Computed properties of RhCo2Ag (P4mm)

The starting structure is that of Rh (Fm-3m), with 1/2 of the Rh replaced by Co and 1/4 of the Rh replaced by Ag in one ordered arrangement.

PBEsol: plane-wave DFT (VASP), gave the structure
PET-OMat-S: machine-learned potential, relaxed for itself
r2SCAN: meta-GGA DFT (VASP), at the PBEsol geometry

Computing times, on virtual CPUs of a shared Intel Xeon server
Method | k-points | One run
PBEsol (VASP) | 14×14×5 | not given
r2SCAN (VASP) | 14×14×5 | not given
PET-OMat-S | n/a | under 1 s on 1 CPU
PBEsol+DMFT (w2dynamics) | 14×14×6 | 16 min on 8 CPUs
One run is the wall time to compute the 4-atom cell from scratch, at fixed geometry with those k-points, plus any analysis of its bands, orbitals and charges, which differs between methods. DMFT's k-points and times are for primitive cells, which can have fewer atoms, and one run covers its bands and all the iterations of its loop.

The density of states is a broadened average over interpolated bands, and can be 20% or more from the value at the Fermi level itself. Bulk RhCo2Ag was computed with parallel spins. At its relaxed geometry under PBEsol, the lower of two antiparallel starts ends within 15 meV per magnetic atom, so the true order is left open.

data_RhCo2Ag
_symmetry_space_group_name_H-M 'P4mm'
_symmetry_Int_Tables_number 99
_cell_length_a 2.64
_cell_length_b 2.64
_cell_length_c 7.358
_cell_angle_alpha 90
_cell_angle_beta 90
_cell_angle_gamma 90
loop_
_atom_site_label
_atom_site_fract_x
_atom_site_fract_y
_atom_site_fract_z
Co1 0 0 0.5308
Co2 0.5 0.5 0.7351
Rh1 0 0 0.9721
Ag1 0.5 0.5 0.262

At 0 K, PBEsol finds no imaginary vibration at the zone centre. In PBEsol it is unstable against its elements.

Property | Method and value
Formation energy (eV/atom) | PBEsol gives 0.226, PET-OMat-S gives 0.205
Spin moment per atom (μB) | PBEsol gives 0.97, r2SCAN gives 1.14
Volume per atom (Å³) | PBEsol gives 12.82, PET-OMat-S gives 13.47
Bulk modulus (GPa) | PBEsol gives 195, PET-OMat-S gives 154
Density of states at E_F (states/eV per atom) | PBEsol gives 1.27, r2SCAN gives 0.88
Shear modulus (GPa) | PBEsol gives 76, PET-OMat-S gives 61

It has no band gap in PBEsol, and the states at the Fermi level are mainly Co d and Rh d. Dynamical mean-field theory (PBEsol+DMFT in w2dynamics; U = 7.3 eV and J = 0.88 eV on Co d; U = 4.5 eV and J = 0.67 eV on Rh d) describes the paramagnet at 600 K. Such results depend on U and J. The paramagnet is a metal whose quasiparticles are damped, so its mass enhancement is rough. It has a mass enhancement of 2.8 and unscreened d moments of up to 1.2 μB.